Relaxed structures: NbRh2Pt

One point defect at a time was put into NbRh2Pt: Rh-on-Nb antisite; Pt vacancy. The perfect cell has 32 atoms. Its lattice was held, and the atoms relaxed.

NbRh2Pt (P4/mmm), relaxed in r2SCAN+D3(BJ):
{"group": "P4/mmm", "cell": {"a": 3.914, "c": 3.817}, "sites": [["Nb", "1a", 0, 0, 0], ["Pt", "1c", 0.5, 0.5, 0], ["Rh", "2e", 0, 0.5, 0.5]]}

A neutral Rh-on-Nb antisite in NbRh2Pt (P4/mmm), 32-atom cell, relaxed in r2SCAN:
{"group": "I4/mmm", "cell": {"a": 7.862, "c": 15.339}, "sites": [["Nb", "2b", 0, 0, 0.5], ["Nb", "4c", 0, 0.5, 0], ["Nb", "4d", 0, 0.5, 0.25], ["Nb", "4e", 0, 0, 0.2494], ["Pt", "8f", 0.25, 0.25, 0.25], ["Pt", "8h", 0.2487, 0.2487, 0], ["Rh", "2a", 0, 0, 0], ["Rh", "16n", 0, 0.2486, 0.3754], ["Rh", "16n", 0, 0.2518, 0.1259]]}

A neutral Rh-on-Nb antisite in NbRh2Pt (P4/mmm), 32-atom cell, relaxed in PBEsol:
{"group": "I4/mmm", "cell": {"a": 7.818, "c": 15.263}, "sites": [["Nb", "2b", 0, 0, 0.5], ["Nb", "4c", 0, 0.5, 0], ["Nb", "4d", 0, 0.5, 0.25], ["Nb", "4e", 0, 0, 0.2496], ["Pt", "8f", 0.25, 0.25, 0.25], ["Pt", "8h", 0.2488, 0.2488, 0], ["Rh", "2a", 0, 0, 0], ["Rh", "16n", 0, 0.249, 0.3753], ["Rh", "16n", 0, 0.2511, 0.1257]]}

A neutral Rh-on-Nb antisite in NbRh2Pt (P4/mmm), 32-atom cell, relaxed in r2SCAN+D3(BJ):
{"group": "I4/mmm", "cell": {"a": 7.828, "c": 15.27}, "sites": [["Nb", "2b", 0, 0, 0.5], ["Nb", "4c", 0, 0.5, 0], ["Nb", "4d", 0, 0.5, 0.25], ["Nb", "4e", 0, 0, 0.2495], ["Pt", "8f", 0.25, 0.25, 0.25], ["Pt", "8h", 0.2486, 0.2486, 0], ["Rh", "2a", 0, 0, 0], ["Rh", "16n", 0, 0.2487, 0.3754], ["Rh", "16n", 0, 0.2517, 0.1258]]}

A neutral Pt vacancy in NbRh2Pt (P4/mmm), 32-atom cell, relaxed in r2SCAN:
{"group": "I4/mmm", "cell": {"a": 7.862, "c": 15.339}, "sites": [["Nb", "8f", 0.25, 0.25, 0.25], ["Nb", "8h", 0.2421, 0.2421, 0.5], ["Pt", "2a", 0, 0, 0], ["Pt", "4c", 0, 0.5, 0], ["Pt", "4d", 0, 0.5, 0.25], ["Pt", "4e", 0, 0, 0.2514], ["Rh", "16n", 0, 0.2478, 0.3769], ["Rh", "16n", 0, 0.2502, 0.1252]]}

A neutral Pt vacancy in NbRh2Pt (P4/mmm), 32-atom cell, relaxed in PBEsol:
{"group": "I4/mmm", "cell": {"a": 7.818, "c": 15.263}, "sites": [["Nb", "8f", 0.25, 0.25, 0.25], ["Nb", "8h", 0.2424, 0.2424, 0.5], ["Pt", "2a", 0, 0, 0], ["Pt", "4c", 0, 0.5, 0], ["Pt", "4d", 0, 0.5, 0.25], ["Pt", "4e", 0, 0, 0.2513], ["Rh", "16n", 0, 0.2479, 0.3766], ["Rh", "16n", 0, 0.2502, 0.1251]]}

A neutral Pt vacancy in NbRh2Pt (P4/mmm), 32-atom cell, relaxed in r2SCAN+D3(BJ):
{"group": "I4/mmm", "cell": {"a": 7.828, "c": 15.27}, "sites": [["Nb", "8f", 0.25, 0.25, 0.25], ["Nb", "8h", 0.2417, 0.2417, 0.5], ["Pt", "2a", 0, 0, 0], ["Pt", "4c", 0, 0.5, 0], ["Pt", "4d", 0, 0.5, 0.25], ["Pt", "4e", 0, 0, 0.2513], ["Rh", "16n", 0, 0.2476, 0.3769], ["Rh", "16n", 0, 0.2502, 0.1251]]}
